Computed properties of Hg2Be3Se5 (R3m)

Hg2Be3Se5 was built from Hg2Zn3Se5 (R3m; itself made from ZnSe by substitution) by replacing Zn by Be.

Structure relaxed by r2SCAN in the program VASP. Also run on that structure: the hybrid HSE06 (VASP). Relaxed separately: PBEsol (VASP).

Computing times, on virtual CPUs of a shared AMD EPYC server
Method | k-points | One run
r2SCAN (VASP) | 8×8×8 | 6.2 min on 2 CPUs
PBEsol (VASP) | 8×8×8 | 2.4 min on 1 CPU
SCAN+rVV10 (VASP) | 8×8×8 | 7.5 min on 2 CPUs
HSE06 (VASP) | 4×4×4 | 6.4 min on 16 CPUs
One run is the wall time to compute the 10-atom cell from scratch, at fixed geometry with those k-points, plus any analysis of its bands, orbitals and charges, which differs between methods. Semilocal runs correct the energies, forces and stresses of HSE06 (VASP) for a coarse k-mesh, and a single run's time leaves them out.

A machine-learned potential finds that this structure, once disturbed, distorts and gains at least 7 meV per atom. Spin-orbit coupling is left out of the properties listed below, though the crystal holds Hg. The HSE06 k-mesh is coarse, which can put its gap about 0.1 eV off.

data_Hg2Be3Se5
_symmetry_space_group_name_H-M 'R3m'
_symmetry_Int_Tables_number 160
_cell_length_a 3.887
_cell_length_b 3.887
_cell_length_c 49.788
_cell_angle_alpha 90
_cell_angle_beta 90
_cell_angle_gamma 120
loop_
_atom_site_label
_atom_site_fract_x
_atom_site_fract_y
_atom_site_fract_z
Be1 0 0 0.8079
Be2 0 0 0.1996
Be3 0 0 0.5917
Se1 0 0 0.3517
Se2 0 0 0.764
Se3 0 0 0.1553
Se4 0 0 0.5472
Se5 0 0 0.9386
Hg1 0 0 0.9907
Hg2 0 0 0.4033

Be has 4 Se at 2.19 to 2.35 Å; Hg has 4 Se at 2.57 to 2.63 Å.

At 0 K, the machine-learned potential SevenNet-0 finds a vibration that is very soft or unstable.

Band gap (eV): r2SCAN gives 0.30, HSE06 gives 0.78, PBEsol gives 0.00
Formation energy (eV/atom): r2SCAN gives −0.534, PBEsol gives −0.438
Volume per atom (Å³): r2SCAN gives 21.72, PBEsol gives 21.29
Harmonic-mean electron mass (m_e): r2SCAN gives 0.090
Harmonic-mean hole mass (m_e): r2SCAN gives 0.22

In r2SCAN the gap is direct; the valence edge is mainly Se p; the conduction edge is mainly Hg s, Se p and Se s.